Relaxed structures: SnZnSe2

In SnZnSe2, every Se atom was replaced by S or Te. Each began in the structure of SnZnSe2, and the atoms and the lattice relaxed within its symmetry.

SnZnSe2 (P63mc), relaxed in rev-vdW-DF2 (VASP):
{"group": "P6_3mc", "cell": {"a": 4.004, "c": 16.114}, "sites": [["Se", "2b", "1/3", "2/3", 0.5831], ["Se", "2b", "1/3", "2/3", 0.8913], ["Sn", "2b", "1/3", "2/3", 0.1752], ["Zn", "2b", "1/3", "2/3", 0.3504]]}

SnZnS2 (P63mc), relaxed in rev-vdW-DF2 (VASP):
{"group": "P6_3mc", "cell": {"a": 3.848, "c": 15.639}, "sites": [["S", "2b", "1/3", "2/3", 0.5817], ["S", "2b", "1/3", "2/3", 0.8867], ["Sn", "2b", "1/3", "2/3", 0.1709], ["Zn", "2b", "1/3", "2/3", 0.3607]]}

SnZnTe2 (P63mc), relaxed in r2SCAN+rVV10 (VASP):
{"group": "P6_3mc", "cell": {"a": 4.254, "c": 16.92}, "sites": [["Sn", "2b", "1/3", "2/3", 0.1813], ["Te", "2b", "1/3", "2/3", 0.5875], ["Te", "2b", "1/3", "2/3", 0.8887], ["Zn", "2b", "1/3", "2/3", 0.3426]]}

SnZnTe2 (P63mc), relaxed in rev-vdW-DF2 (VASP):
{"group": "P6_3mc", "cell": {"a": 4.284, "c": 16.882}, "sites": [["Sn", "2b", "1/3", "2/3", 0.1801], ["Te", "2b", "1/3", "2/3", 0.5851], ["Te", "2b", "1/3", "2/3", 0.8912], ["Zn", "2b", "1/3", "2/3", 0.3436]]}

SnZnS2 (P63mc), held on the lattice of SnZnSe2, relaxed in r2SCAN+rVV10 (VASP):
{"group": "P6_3mc", "cell": {"a": 3.969, "c": 16.077}, "sites": [["S", "2b", "1/3", "2/3", 0.5685], ["S", "2b", "1/3", "2/3", 0.8726], ["Sn", "2b", "1/3", "2/3", 0.1555], ["Zn", "2b", "1/3", "2/3", 0.4033]]}

SnZnS2 (P63mc), held on the lattice of SnZnSe2, relaxed in rev-vdW-DF2 (VASP):
{"group": "P6_3mc", "cell": {"a": 4.004, "c": 16.112}, "sites": [["S", "2b", "1/3", "2/3", 0.5693], ["S", "2b", "1/3", "2/3", 0.8706], ["Sn", "2b", "1/3", "2/3", 0.1569], ["Zn", "2b", "1/3", "2/3", 0.4032]]}
